Monoclinic Ca4SbB3O10 from first principles

This crystal was built from Cd4SbB3O10 (Cm; itself made from Cd4BiB3O10 by substitution) by replacing Cd by Ca.

We optimised the atoms and lattice with plane-wave PBE in Quantum ESPRESSO, keeping the symmetry. We then ran the hybrid HSE06@PBE (GPAW) on the result. For comparison we relaxed it with the machine-learned potential MACE-MPA-0.

Computing times, on virtual CPUs of a shared server
Method | k-points | One run
PBE (Quantum ESPRESSO) | 3×3×6 | 2.3 min on 8 CPUs
HSE06@PBE (GPAW) | 2×2×3 | not given
MACE-MPA-0 | n/a | under 1 s on 1 CPU
One run is the wall time to compute the 18-atom cell from scratch, at fixed geometry with those k-points, plus any analysis of its bands, orbitals and charges, which differs between methods.

The HSE06@PBE k-mesh misses a band edge, which was reached by a step of 0.10 eV along the PBE bands.

Monoclinic, Cm (No. 8), with a = 8.125 Å, b = 16.297 Å, c = 3.626 Å, β = 100.3°
B 4b (0.382, 0.1989, 0.587), 2a (0.827, 0, 0.185)
O 4b (0.021, 0.3537, 0.622), 4b (0.396, 0.2747, 0.762), 4b (0.230, 0.1775, 0.374), 4b (0.408, 0.4259, 0.252), 2a (0.653, 0, 0.056), 2a (0.265, 0, 0.872)
Ca 4b (0.085, 0.1156, 0.825), 4b (0.205, 0.3218, 0.180)
Sb 2a (0.453, 0, 0.589)

Ca has 6 O at 2.34 to 2.51 Å; B has 3 O at 1.38 to 1.41 Å.

Band gap (eV): PBE gives 2.92, HSE06@PBE gives 4.02
Formation energy (eV/atom): PBE gives −2.644, MACE-MPA-0 gives −2.803
Volume per atom (Å³): PBE gives 13.12, MACE-MPA-0 gives 13.13
Harmonic-mean electron mass (m_e): PBE gives 0.896

In PBE the gap is indirect; the valence edge is mainly O p and Sb s.

At 0 K, MACE-MPA-0 finds a vibration that is very soft or unstable.